Monoclinic In2Al3GaTe5Se from first principles

In2Al3GaTe5Se was built from In2Ga4Te5Se (Cm; itself made from GaTe by substitution) by replacing 75% of the Ga by Al in an ordered pattern.

The geometry is from HSE06+D3 (VASP, 450 eV cutoff) under symmetry constraints. Values from r2SCAN+D3(BJ) (VASP) and the machine-learned potential PET-OMAD-S+D3(BJ) follow a separate relaxation.

Computing times, on virtual CPUs of a shared AMD EPYC server
Method | k-points | One run
HSE06+D3 (VASP) | 3×3×2 | 5.9 min on 12 CPUs
r2SCAN+D3(BJ) (VASP) | 6×6×3 | 3.4 min on 4 CPUs
mBJ (VASP) | 6×6×3 | 11 min on 2 CPUs
MS-B86bl (VASP) | 6×6×3 | 9.8 min on 1 CPU
PET-OMAD-S+D3(BJ) | n/a | under 1 s on 1 CPU
One run is the wall time to compute the 12-atom cell from scratch, at fixed geometry with those k-points, plus any analysis of its bands, orbitals and charges, which differs between methods. Semilocal runs correct the energies, forces and stresses of HSE06+D3 (VASP) for a coarse k-mesh, and a single run's time leaves them out.

Spin-orbit coupling is left out of the properties listed below, though the crystal holds Te. HSE06+D3 (VASP): In tests on layered crystals, this functional mostly had a layer's own lattice within 1%, but put the layers 2 to 3% too far apart. The HSE06+D3 k-mesh is coarse, which can put its gap about 0.1 eV off.

The crystal is monoclinic (Cm). Its primitive cell in POSCAR format:
In2Al3GaTe5Se
1.0
0 0 -4.106
2.1372 -8.7996 2.053
-10.7602 0.2975 0
Al Ga Se In Te
3 1 1 2 5
Direct
0.132 0.264 0.4288
0.8605 0.721 0.5713
0.4287 0.8574 0.9035
0.7574 0.5149 0.6861
0.8449 0.6899 0.3436
0.2467 0.4933 0.3193
0.5647 0.1294 0.0748
0.1684 0.3367 0.0541
0.8419 0.6839 0.9351
0.1608 0.3217 0.6813
0.542 0.0839 0.3341
0.452 0.904 0.668

Property | Method and value
Band gap (eV) | HSE06+D3 gives 2.06, r2SCAN+D3(BJ) gives 1.67
Formation energy (eV/atom) | r2SCAN+D3(BJ) gives −0.485, PET-OMAD-S+D3(BJ) gives −0.285
Volume per atom (Å³) | HSE06+D3 gives 32.18, r2SCAN+D3(BJ) gives 31.80, PET-OMAD-S+D3(BJ) gives 28.66
Bulk modulus (GPa) | PET-OMAD-S+D3(BJ) gives 29

In HSE06+D3 the gap is direct. Rev-vdW-DF2 in the program VASP disagrees on the band gap, giving 1.07 eV.

At 0 K, PET-OMAD-S+D3(BJ) finds no imaginary vibration in a supercell of 24 atoms. Its HSE06+D3 energy of mixing from In2Ga4Te5Se and In2Al4Te5Se in the Cm structure is −9 meV/atom.